Monoclinic CaLu2TiP4 from first principles

CaLu2TiP4 was modelled from CaY2HfP4 (P2/m) by replacing Hf by Ti, then replacing Y by Lu.

How was it computed?
We optimised the atoms and lattice with plane-wave r2SCAN in VASP, keeping the symmetry. For comparison we relaxed it with PBEsol (VASP) and the machine-learned potential MACE-MPA-0.

Computing times, on virtual CPUs of a shared Intel Xeon server
Method | k-points | One run
r2SCAN (VASP) | 6×9×6 | not given
r2SCAN (GPAW) | 6×9×6 | 7.1 min on 8 CPUs
PBEsol (VASP) | 6×9×6 | not given
SCAN+rVV10 (VASP) | 6×9×6 | not given
HSE06 (VASP) | 6×8×6 | not given
MACE-MPA-0 | n/a | under 1 s on 1 CPU
One run is the wall time to compute the 8-atom cell from scratch, at fixed geometry with those k-points, plus any analysis of its bands, orbitals and charges, which differs between methods. HSE06 (VASP) takes its exact exchange from every second k-point along each axis.

The formation energy's elemental references include orthorhombic P. The density of states is a broadened average over interpolated bands, and can be 20% or more from the value at the Fermi level itself.

What does the calculation predict?
Method | Formation energy (eV/atom) | Volume per atom (Å³) | Bulk modulus (GPa) | Density of states at E_F (states/eV per atom)
r2SCAN | −1.429 | 20.17 | n/a | 0.15
PBEsol | −1.280 | 19.37 | n/a | 0.19
MACE-MPA-0 | −1.249 | 20.15 | 87 | n/a

It has no band gap in r2SCAN, and the states at the Fermi level are mainly Ti d and P p. It has none in HSE06 either.

What is known of its stability?
At 0 K, MACE-MPA-0 finds no imaginary vibration in a supercell of 64 atoms.

Where are the atoms?
The crystal is monoclinic (P2/m). Its primitive cell in JSON:
{"lattice_angstrom": [[6.6118, 0.0, 0.0038], [0.0, 3.8396, 0.0], [-2.1834, 0.0, 6.3557]], "species": ["P", "P", "P", "P", "Ca", "Lu", "Lu", "Ti"], "fractional": [[0.2363, 0.0, 0.73], [0.7637, 0.0, 0.27], [0.2472, 0.5, 0.2685], [0.7528, 0.5, 0.7315], [0.0, 0.0, 0.0], [0.5, 0.5, 0.0], [0.5, 0.0, 0.5], [0.0, 0.5, 0.5]]}